Relaxed structures: Si5Ge6C

Hydrostatic pressure was applied to Si5Ge6C. The atoms and the lattice relaxed at each pressure.

Si5Ge6C (Pm), relaxed in r2SCAN+SOC:
{"group": "Pm", "cell": {"a": 6.604, "b": 3.822, "c": 9.337, "beta": 90.15}, "sites": [["C", "1b", 0.4866, 0.5, 0.7506], ["Ge", "1a", 0.0088, 0, 0.7496], ["Ge", "1a", 0.3334, 0, 0.0729], ["Ge", "1a", 0.6336, 0, 0.6838], ["Ge", "1a", 0.6605, 0, 0.4242], ["Ge", "1b", 0.4948, 0.5, 0.9682], ["Ge", "1b", 0.8281, 0.5, 0.0839], ["Si", "1a", 0.3332, 0, 0.3266], ["Si", "1a", 0.9976, 0, 0.001], ["Si", "1b", 0.1775, 0.5, 0.4203], ["Si", "1b", 0.2089, 0.5, 0.6754], ["Si", "1b", 0.8368, 0.5, 0.3436]]}

Si5Ge6C (Pm), at 1.5 GPa, relaxed in r2SCAN:
{"group": "Pm", "cell": {"a": 6.568, "b": 3.801, "c": 9.291, "beta": 90.13}, "sites": [["C", "1b", 0.4875, 0.5, 0.7504], ["Ge", "1a", 0.0083, 0, 0.7492], ["Ge", "1a", 0.3335, 0, 0.0728], ["Ge", "1a", 0.6336, 0, 0.6839], ["Ge", "1a", 0.6603, 0, 0.4246], ["Ge", "1b", 0.4952, 0.5, 0.968], ["Ge", "1b", 0.8279, 0.5, 0.0844], ["Si", "1a", 0.3331, 0, 0.3263], ["Si", "1a", 0.9974, 0, 0.0009], ["Si", "1b", 0.1774, 0.5, 0.4204], ["Si", "1b", 0.209, 0.5, 0.6754], ["Si", "1b", 0.8368, 0.5, 0.3438]]}

Si5Ge6C (Pm), at 1.5 GPa, relaxed in PBEsol:
{"group": "Pm", "cell": {"a": 6.554, "b": 3.793, "c": 9.279, "beta": 90.1}, "sites": [["C", "1b", 0.4889, 0.5, 0.75], ["Ge", "1a", 0.0075, 0, 0.7477], ["Ge", "1a", 0.3333, 0, 0.0722], ["Ge", "1a", 0.631, 0, 0.6849], ["Ge", "1a", 0.6598, 0, 0.4254], ["Ge", "1b", 0.4956, 0.5, 0.967], ["Ge", "1b", 0.8273, 0.5, 0.0854], ["Si", "1a", 0.333, 0, 0.3256], ["Si", "1a", 0.9967, 0, 0.0001], ["Si", "1b", 0.1784, 0.5, 0.421], ["Si", "1b", 0.2109, 0.5, 0.6756], ["Si", "1b", 0.8376, 0.5, 0.3449]]}

Si5Ge6C (Pm), at 3 GPa, relaxed in r2SCAN:
{"group": "Pm", "cell": {"a": 6.534, "b": 3.78, "c": 9.248, "beta": 90.12}, "sites": [["C", "1b", 0.4882, 0.5, 0.7502], ["Ge", "1a", 0.0079, 0, 0.7488], ["Ge", "1a", 0.3337, 0, 0.0727], ["Ge", "1a", 0.6334, 0, 0.684], ["Ge", "1a", 0.66, 0, 0.4248], ["Ge", "1b", 0.4956, 0.5, 0.968], ["Ge", "1b", 0.8277, 0.5, 0.0848], ["Si", "1a", 0.333, 0, 0.326], ["Si", "1a", 0.9972, 0, 0.0008], ["Si", "1b", 0.1774, 0.5, 0.4205], ["Si", "1b", 0.2091, 0.5, 0.6753], ["Si", "1b", 0.8367, 0.5, 0.344]]}

Si5Ge6C (Pm), at 3 GPa, relaxed in PBEsol:
{"group": "Pm", "cell": {"a": 6.519, "b": 3.772, "c": 9.235, "beta": 90.08}, "sites": [["C", "1b", 0.4898, 0.5, 0.7498], ["Ge", "1a", 0.007, 0, 0.7472], ["Ge", "1a", 0.3333, 0, 0.072], ["Ge", "1a", 0.6308, 0, 0.6851], ["Ge", "1a", 0.6596, 0, 0.4257], ["Ge", "1b", 0.496, 0.5, 0.9669], ["Ge", "1b", 0.8271, 0.5, 0.086], ["Si", "1a", 0.3329, 0, 0.3253], ["Si", "1a", 0.9963, 0, 0.9998], ["Si", "1b", 0.1786, 0.5, 0.4212], ["Si", "1b", 0.2111, 0.5, 0.6756], ["Si", "1b", 0.8376, 0.5, 0.3453]]}

Si5Ge6C (Pm), at 6 GPa, relaxed in r2SCAN:
{"group": "Pm", "cell": {"a": 6.473, "b": 3.744, "c": 9.169, "beta": 90.1}, "sites": [["C", "1b", 0.4896, 0.5, 0.7498], ["Ge", "1a", 0.0071, 0, 0.7481], ["Ge", "1a", 0.3338, 0, 0.0723], ["Ge", "1a", 0.6332, 0, 0.6843], ["Ge", "1a", 0.6595, 0, 0.4253], ["Ge", "1b", 0.4963, 0.5, 0.9678], ["Ge", "1b", 0.8274, 0.5, 0.0857], ["Si", "1a", 0.3327, 0, 0.3255], ["Si", "1a", 0.9968, 0, 0.0005], ["Si", "1b", 0.1774, 0.5, 0.4208], ["Si", "1b", 0.2094, 0.5, 0.6753], ["Si", "1b", 0.8367, 0.5, 0.3445]]}

Si5Ge6C (Pm), at 6 GPa, relaxed in PBEsol:
{"group": "Pm", "cell": {"a": 6.454, "b": 3.735, "c": 9.155, "beta": 90.05}, "sites": [["C", "1b", 0.4916, 0.5, 0.7496], ["Ge", "1a", 0.0062, 0, 0.7461], ["Ge", "1a", 0.3331, 0, 0.0715], ["Ge", "1a", 0.6305, 0, 0.6853], ["Ge", "1a", 0.6588, 0, 0.4262], ["Ge", "1b", 0.4969, 0.5, 0.9668], ["Ge", "1b", 0.8269, 0.5, 0.0872], ["Si", "1a", 0.3324, 0, 0.3244], ["Si", "1a", 0.9954, 0, 0.9993], ["Si", "1b", 0.1789, 0.5, 0.4216], ["Si", "1b", 0.2116, 0.5, 0.6758], ["Si", "1b", 0.8377, 0.5, 0.3461]]}

Si5Ge6C (Pm), at 6 GPa, relaxed in r2SCAN+SOC:
{"group": "Pm", "cell": {"a": 6.473, "b": 3.744, "c": 9.168, "beta": 90.1}, "sites": [["C", "1b", 0.4896, 0.5, 0.7498], ["Ge", "1a", 0.007, 0, 0.7481], ["Ge", "1a", 0.3338, 0, 0.0724], ["Ge", "1a", 0.6331, 0, 0.6843], ["Ge", "1a", 0.6596, 0, 0.4253], ["Ge", "1b", 0.4963, 0.5, 0.9678], ["Ge", "1b", 0.8274, 0.5, 0.0856], ["Si", "1a", 0.3328, 0, 0.3255], ["Si", "1a", 0.9968, 0, 0.0005], ["Si", "1b", 0.1774, 0.5, 0.4207], ["Si", "1b", 0.2093, 0.5, 0.6753], ["Si", "1b", 0.8367, 0.5, 0.3445]]}
